Crystal record: SrCu2Sn (P63/mmc)

The starting structure is a calculated one from the Alexandria database (agm002266906).

PBEsol: plane-wave DFT, gave the structure
HSE06: hybrid DFT, at the PBEsol geometry
PET-OMAD-S: machine-learned potential, relaxed for itself
r2SCAN: meta-GGA DFT, relaxed for itself

Computing times, on virtual CPUs of a shared AMD EPYC server
Method | k-points | One run
PBEsol | 10×10×4 | 35 s on 1 CPU
r2SCAN | 10×10×4 | 40 s on 1 CPU
HSE06 | 10×10×4 | 2.2 min on 12 CPUs
PET-OMAD-S | n/a | under 1 s on 1 CPU
One run is the wall time to compute the 8-atom cell from scratch, at fixed geometry with those k-points, plus any analysis of its bands, orbitals and charges, which differs between methods.

HSE06 tends to make a metal's bands too wide and its moments too large, so a GGA is often nearer to measurement. The density of states is a broadened average over interpolated bands, and can be 20% or more from the value at the Fermi level itself.

data_SrCu2Sn
_symmetry_space_group_name_H-M 'P63/mmc'
_symmetry_Int_Tables_number 194
_cell_length_a 4.413
_cell_length_b 4.413
_cell_length_c 10.511
_cell_angle_alpha 90
_cell_angle_beta 90
_cell_angle_gamma 120
loop_
_atom_site_label
_atom_site_fract_x
_atom_site_fract_y
_atom_site_fract_z
Cu1 0.6667 0.3333 0.0424
Sr1 0.3333 0.6667 0.25
Sn1 0 0 0

At 0 K, PBEsol finds no imaginary vibration at the zone centre.

Property | PBEsol | HSE06 | PET-OMAD-S | r2SCAN
Formation energy (eV/atom) | −0.259 | n/a | −0.256 | −0.281
Volume per atom (Å³) | 22.16 | n/a | 22.25 | 22.81
Bulk modulus (GPa) | 55 | n/a | 49 | 56
Density of states at E_F (states/eV per atom) | 0.37 | 0.27 | n/a | 0.33
Shear modulus (GPa) | 28 | n/a | 28 | 28
Debye temperature from elasticity (K) | 250 | n/a | 249 | 252
Highest phonon at Γ (cm⁻¹) | 210 | n/a | 210 | 205

It has no band gap in PBEsol. It has none in HSE06 either.